Crystal record: NaSrFe2F7 (Imma)

The starting structure is that of NaSrMg2F7 (Imma), with Mg replaced by Fe.

Method
VASP relaxed the atoms and the lattice in PBE+U, with PBE PAW potentials (F, Na_pv, Fe_pv, Sr_sv), a 520 eV cutoff, Gaussian smearing of 0.05 eV, U = 5.3 eV on Fe d and 4×4×4 k-points along the computed cell's own vectors. r2SCAN was run once at that geometry, with no U, from the same starting spins. The spins are collinear and spin–orbit coupling is left out, so no moment has an orbital part. An atom's moment is the part within a sphere round it, so the atoms' moments needn't add up to the cell's. In a test, such moments on V to Ni lay typically 0.2 to 0.4 μB from measured ordered moments. In a test, a search of spin orders like the one below ended with antiparallel spins for three in four known antiferromagnets, and with parallel ones for seven in eight ferromagnets.

Computing times, on virtual CPUs of a shared Intel Xeon server
Method | k-points | Work | Runs | Total CPU time
PBE+U (VASP) | 4×4×4 | 1 cell of 22 atoms, relaxed | 6 | 25 h
r2SCAN (VASP) | 4×4×4 | 1 cell of 22 atoms, fixed geometry | 1 | 5.1 h
A total includes any relaxation, mostly from another method's geometry, and further runs for band edges, spin states, other properties or references, whose cells and meshes can differ.

The PBE+U formation energy is against the pure elements, each relaxed by the same method but with no U on Fe. It includes the fitted corrections of Wang et al. (2021) that the Materials Project uses: −0.462 eV for each F and −2.256 eV for each Fe. In a test on known compounds, such values lay typically 0.05 eV per atom from measured enthalpies, and over 0.18 in one case of ten. It doesn't show whether the crystal is stable against other compounds.

Structure
The crystal is orthorhombic (Imma). Its 22-atom cell in POSCAR format:
NaSrFe2F7
1.0
-3.7961 3.8533 5.3769
3.7961 -3.8533 5.3769
3.7961 3.8533 -5.3769
F Na Fe Sr
14 2 4 2
Direct
0.1169 0.8669 0.25
0.8831 0.1331 0.75
0.4091 0.1591 0.25
0.8191 0.5691 0.25
0.4202 0.5873 0.2577
0.8296 0.1624 0.2423
0.4202 0.1624 0.8329
0.8296 0.5873 0.6671
0.5909 0.8409 0.75
0.1809 0.4309 0.75
0.5798 0.4127 0.7423
0.1704 0.8376 0.7577
0.5798 0.8376 0.1671
0.1704 0.4127 0.3329
0 0 0.5
0 0.5 0
0.5 0.5 0.5
0.5 0 0
0.5 0.5 0
0 0.5 0.5
0 0 0
0.5 0 0.5

Spin moments in μB, in the same order of atoms:
PBE+U: 0.00 0.00 0.00 0.00 0.04 −0.04 0.00 0.00 0.00 0.00 0.04 −0.04 0.00 0.00 0.00 0.00 3.78 −3.78 3.78 −3.78 0.00 0.00
r2SCAN: 0.00 0.00 0.00 0.00 0.06 −0.06 −0.01 0.01 0.00 0.00 0.06 −0.06 −0.01 0.01 0.00 0.00 3.71 −3.70 3.70 −3.70 0.00 0.00

Results
Net spin moment of the 22-atom cell: PBE+U gives 0.00 μB, r2SCAN gives 0.00 μB
Formation energy: PBE+U gives −3.121 eV/atom
Volume: PBE+U gives 14.30 Å³ per atom

In PBE+U the state given has antiparallel spins that cancel, and a gap at the computed k-points. Its spins started with sizes of 5 μB on Fe. The crystal was first relaxed from a start with parallel spins, and two other patterns of signs were then tried at that geometry. The lower lay 7 meV per atom of Fe below the first state, so it was relaxed in its turn and is the one given. The first had parallel spins, with a net moment of 16.00 μB for this cell. So small a difference leaves the true order open. The relaxation kept the symmetry of the atoms and their starting spins. Any distortions of under 0.02 Å were then averaged out.